Relaxed structures: TaSi2

The crystal structure of TaSi2 was changed from P6422 to AlB2 type or P6222. The composition was held, and the atoms and the lattice relaxed within each structure's symmetry.

TaSi2 (P6/mmm), unstable to distortion according to a learned potential, relaxed in r2SCAN (our DFT code):
{"group": "P6/mmm", "cell": {"a": 4.365, "c": 2.631}, "sites": [["Si", "2d", "1/3", "2/3", 0.5], ["Ta", "1a", 0, 0, 0]]}

TaSi2 (P6222), relaxed in r2SCAN (our DFT code):
{"group": "P6_222", "cell": {"a": 4.78, "c": 6.555}, "sites": [["Si", "6j", 0.1583, 0.3166, 0.5], ["Ta", "3d", 0, 0.5, "1/6"]]}

TaSi2 (P6222), relaxed in WC (Quantum ESPRESSO):
{"group": "P6_222", "cell": {"a": 4.781, "c": 6.571}, "sites": [["Si", "6j", 0.1593, 0.3186, 0.5], ["Ta", "3d", 0, 0.5, "1/6"]]}
